Relaxed structures: BaMnAu2

Films of BaMnAu2 with (110) faces were cut to different thicknesses. Each has the bulk's composition, and bare surfaces. Indices refer to the conventional cell of the ordered crystal (P4/mmm). The in-plane lattice was held at the bulk's, and all atoms relaxed.

BaMnAu2 (P4/mmm), spin-polarized, relaxed in PBEsol (Quantum ESPRESSO):
{"group": "P4/mmm", "cell": {"a": 3.425, "c": 7.44}, "sites": [["Au", "2h", 0.5, 0.5, 0.1862], ["Ba", "1b", 0, 0, 0.5], ["Mn", "1a", 0, 0, 0]]}

The (110) surface of BaMnAu2 (P4/mmm), 4.9 Å film, spin-polarized, relaxed in PBEsol (Quantum ESPRESSO):
8
Lattice="7.4402 0 0 0 4.8434 0 0 0 15.426" pbc="T T F"
Ba 3.72 2.422 6.089
Mn 0 2.422 6.498
Au 1.457 0 6.755
Au 5.983 0 6.755
Au 1.457 2.422 8.671
Au 5.983 2.422 8.671
Mn 0 0 8.927
Ba 3.72 0 9.337

The (110) surface of BaMnAu2 (P4/mmm), 7.3 Å film, spin-polarized, relaxed in PBEsol (Quantum ESPRESSO):
12
Lattice="7.4402 0 0 0 4.8434 0 0 0 17.8519" pbc="T T F"
Ba 3.72 2.422 5.921
Au 1.414 0 6.655
Au 6.026 0 6.655
Mn 0 2.422 6.723
Mn 0 0 8.926
Ba 3.72 0 8.926
Au 1.475 2.422 8.926
Au 5.965 2.422 8.926
Mn 0 2.422 11.129
Au 1.414 0 11.197
Au 6.026 0 11.197
Ba 3.72 2.422 11.931

The (110) surface of BaMnAu2 (P4/mmm), 9.7 Å film, spin-polarized, relaxed in PBEsol (Quantum ESPRESSO):
16
Lattice="7.4402 0 0 0 4.8434 0 0 0 20.2779" pbc="T T F"
Ba 3.72 2.422 5.932
Mn 0 2.422 6.543
Au 1.391 0 6.745
Au 6.049 0 6.745
Au 1.434 2.422 8.762
Au 6.006 2.422 8.762
Ba 3.72 0 8.915
Mn 0 0 9.154
Mn 0 2.422 11.124
Ba 3.72 2.422 11.363
Au 1.434 0 11.516
Au 6.006 0 11.516
Au 1.391 2.422 13.533
Au 6.049 2.422 13.533
Mn 0 0 13.735
Ba 3.72 0 14.346
